Relaxed structures: LaAuCuGa2

In LaAuCuGa2, one Au atom in 6 was replaced by Li or Zn. All runs used one cell of 30 atoms, in which the atoms and the lattice relaxed.

LaAuCuGa2 (Cmme), relaxed in r2SCAN:
{"group": "Cmme", "cell": {"a": 6.166, "b": 6.215, "c": 10.164}, "sites": [["Au", "4a", 0.25, 0, 0], ["Cu", "4g", 0, 0.25, 0.6188], ["Ga", "4b", 0.25, 0, 0.5], ["Ga", "4g", 0, 0.25, 0.8558], ["La", "4g", 0, 0.25, 0.2563]]}

LaAuCuGa2 (Cmme), relaxed in PBEsol:
{"group": "Cmme", "cell": {"a": 6.112, "b": 6.155, "c": 10.071}, "sites": [["Au", "4a", 0.25, 0, 0], ["Cu", "4g", 0, 0.25, 0.6181], ["Ga", "4b", 0.25, 0, 0.5], ["Ga", "4g", 0, 0.25, 0.8542], ["La", "4g", 0, 0.25, 0.2563]]}

LaAuCuGa2 (Cmme), relaxed in r2SCAN+rVV10:
{"group": "Cmme", "cell": {"a": 6.136, "b": 6.181, "c": 10.128}, "sites": [["Au", "4a", 0.25, 0, 0], ["Cu", "4g", 0, 0.25, 0.6187], ["Ga", "4b", 0.25, 0, 0.5], ["Ga", "4g", 0, 0.25, 0.8553], ["La", "4g", 0, 0.25, 0.2564]]}

Li substituting for Au in LaAuCuGa2 (Cmme), 1 in 6, relaxed in r2SCAN:
{"group": "C222", "cell": {"a": 6.197, "b": 18.426, "c": 10.209}, "sites": [["Au", "2b", 0, 0.5, 0], ["Au", "4g", 0, 0.1577, 0], ["Au", "4g", 0, 0.3328, 0], ["Cu", "4k", 0.25, 0.25, 0.6242], ["Cu", "8l", 0.2494, 0.4157, 0.3829], ["Ga", "2c", 0, 0.5, 0.5], ["Ga", "2d", 0, 0, 0.5], ["Ga", "4h", 0, 0.169, 0.5], ["Ga", "4h", 0, 0.3308, 0.5], ["Ga", "4k", 0.25, 0.25, 0.8623], ["Ga", "8l", 0.2442, 0.4177, 0.1468], ["La", "4k", 0.25, 0.25, 0.2512], ["La", "8l", 0.2493, 0.4158, 0.7402], ["Li", "2a", 0, 0, 0]]}

Li substituting for Au in LaAuCuGa2 (Cmme), 1 in 6, relaxed in PBEsol:
{"group": "C222", "cell": {"a": 6.129, "b": 18.255, "c": 10.132}, "sites": [["Au", "2b", 0, 0.5, 0], ["Au", "4g", 0, 0.1589, 0], ["Au", "4g", 0, 0.334, 0], ["Cu", "4k", 0.25, 0.25, 0.6244], ["Cu", "8l", 0.2495, 0.4156, 0.3833], ["Ga", "2c", 0, 0.5, 0.5], ["Ga", "2d", 0, 0, 0.5], ["Ga", "4h", 0, 0.1691, 0.5], ["Ga", "4h", 0, 0.3308, 0.5], ["Ga", "4k", 0.25, 0.25, 0.8609], ["Ga", "8l", 0.2468, 0.4184, 0.1484], ["La", "4k", 0.25, 0.25, 0.2511], ["La", "8l", 0.2491, 0.4156, 0.7397], ["Li", "2a", 0, 0, 0]]}

Li substituting for Au in LaAuCuGa2 (Cmme), 1 in 6, relaxed in r2SCAN+rVV10:
{"group": "C222", "cell": {"a": 6.161, "b": 18.332, "c": 10.179}, "sites": [["Au", "2b", 0, 0.5, 0], ["Au", "4g", 0, 0.1583, 0], ["Au", "4g", 0, 0.3332, 0], ["Cu", "4k", 0.25, 0.25, 0.6243], ["Cu", "8l", 0.2494, 0.4157, 0.3828], ["Ga", "2c", 0, 0.5, 0.5], ["Ga", "2d", 0, 0, 0.5], ["Ga", "4h", 0, 0.169, 0.5], ["Ga", "4h", 0, 0.3308, 0.5], ["Ga", "4k", 0.25, 0.25, 0.8617], ["Ga", "8l", 0.2454, 0.4179, 0.1471], ["La", "4k", 0.25, 0.25, 0.2513], ["La", "8l", 0.2494, 0.4158, 0.7403], ["Li", "2a", 0, 0, 0]]}

Zn substituting for Au in LaAuCuGa2 (Cmme), 1 in 6, relaxed in r2SCAN:
{"group": "C222", "cell": {"a": 6.173, "b": 18.444, "c": 10.205}, "sites": [["Au", "2b", 0, 0.5, 0], ["Au", "4g", 0, 0.1627, 0], ["Au", "4g", 0, 0.3346, 0], ["Cu", "4k", 0.25, 0.25, 0.623], ["Cu", "8l", 0.2497, 0.4159, 0.3827], ["Ga", "2c", 0, 0.5, 0.5], ["Ga", "2d", 0, 0, 0.5], ["Ga", "4h", 0, 0.1685, 0.5], ["Ga", "4h", 0, 0.3312, 0.5], ["Ga", "4k", 0.25, 0.25, 0.8598], ["Ga", "8l", 0.2481, 0.0815, 0.1466], ["La", "4k", 0.25, 0.25, 0.252], ["La", "8l", 0.2495, 0.4167, 0.742], ["Zn", "2a", 0, 0, 0]]}

Zn substituting for Au in LaAuCuGa2 (Cmme), 1 in 6, relaxed in PBEsol:
{"group": "C222", "cell": {"a": 6.118, "b": 18.284, "c": 10.108}, "sites": [["Au", "2b", 0, 0.5, 0], ["Au", "4g", 0, 0.1635, 0], ["Au", "4g", 0, 0.3348, 0], ["Cu", "4k", 0.25, 0.25, 0.6221], ["Cu", "8l", 0.2497, 0.416, 0.3829], ["Ga", "2c", 0, 0.5, 0.5], ["Ga", "2d", 0, 0, 0.5], ["Ga", "4h", 0, 0.1682, 0.5], ["Ga", "4h", 0, 0.3316, 0.5], ["Ga", "4k", 0.25, 0.25, 0.8578], ["Ga", "8l", 0.2474, 0.0814, 0.1476], ["La", "4k", 0.25, 0.25, 0.2525], ["La", "8l", 0.2494, 0.4166, 0.7422], ["Zn", "2a", 0, 0, 0]]}

Zn substituting for Au in LaAuCuGa2 (Cmme), 1 in 6, relaxed in r2SCAN+rVV10:
{"group": "C222", "cell": {"a": 6.144, "b": 18.359, "c": 10.16}, "sites": [["Au", "2b", 0, 0.5, 0], ["Au", "4g", 0, 0.1629, 0], ["Au", "4g", 0, 0.3346, 0], ["Cu", "4k", 0.25, 0.25, 0.6228], ["Cu", "8l", 0.2496, 0.4159, 0.3827], ["Ga", "2c", 0, 0.5, 0.5], ["Ga", "2d", 0, 0, 0.5], ["Ga", "4h", 0, 0.1684, 0.5], ["Ga", "4h", 0, 0.3314, 0.5], ["Ga", "4k", 0.25, 0.25, 0.8592], ["Ga", "8l", 0.2478, 0.0814, 0.1467], ["La", "4k", 0.25, 0.25, 0.2521], ["La", "8l", 0.2495, 0.4167, 0.7423], ["Zn", "2a", 0, 0, 0]]}
